Relaxed structures: WSeTe

In WSeTe, one W atom in 8 (next to 6 Se) was replaced by Sc, Cr or In. All runs used one cell of 24 atoms, in which the atoms and the lattice relaxed.

Sc substituting for W (next to 6 Se) in WSeTe (P-6m2), 1 in 8, spin-polarized, relaxed in rev-vdW-DF2 (VASP):
{"group": "P-6m2", "cell": {"a": 6.948, "c": 13.388}, "sites": [["Sc", "1b", 0, 0, 0.5], ["Se", "2h", "1/3", "2/3", 0.381], ["Se", "6n", 0.3444, 0.1722, 0.376], ["Te", "2g", 0, 0, 0.1383], ["Te", "6n", 0.5, 0, 0.1382], ["W", "1c", "1/3", "2/3", 0], ["W", "3j", 0.3329, 0.1665, 0], ["W", "3k", 0.5039, 0.0078, 0.5]]}

Cr substituting for W (next to 6 Se) in WSeTe (P-6m2), 1 in 8, relaxed in rev-vdW-DF2 (VASP) (doubtful):
{"group": "P-6m2", "cell": {"a": 6.818, "c": 13.552}, "sites": [["Cr", "1b", 0, 0, 0.5], ["Se", "2h", "1/3", "2/3", 0.3782], ["Se", "6n", 0.3244, 0.1622, 0.3816], ["Te", "2g", 0, 0, 0.1381], ["Te", "6n", 0.5001, 0.0001, 0.1384], ["W", "1c", "1/3", "2/3", 0], ["W", "3j", 0.3336, 0.1668, 0], ["W", "3k", 0.0003, 0.5001, 0.5]]}

In substituting for W (next to 6 Se) in WSeTe (P-6m2), 1 in 8, relaxed in rev-vdW-DF2 (VASP):
{"group": "P-6m2", "cell": {"a": 7.013, "c": 13.379}, "sites": [["In", "1b", 0, 0, 0.5], ["Se", "2h", "1/3", "2/3", 0.382], ["Se", "6n", 0.3539, 0.1769, 0.3743], ["Te", "2g", 0, 0, 0.1376], ["Te", "6n", 0.0002, 0.5001, 0.1371], ["W", "1c", "1/3", "2/3", 0], ["W", "3j", 0.3326, 0.1663, 0], ["W", "3k", 0.505, 0.0101, 0.5]]}
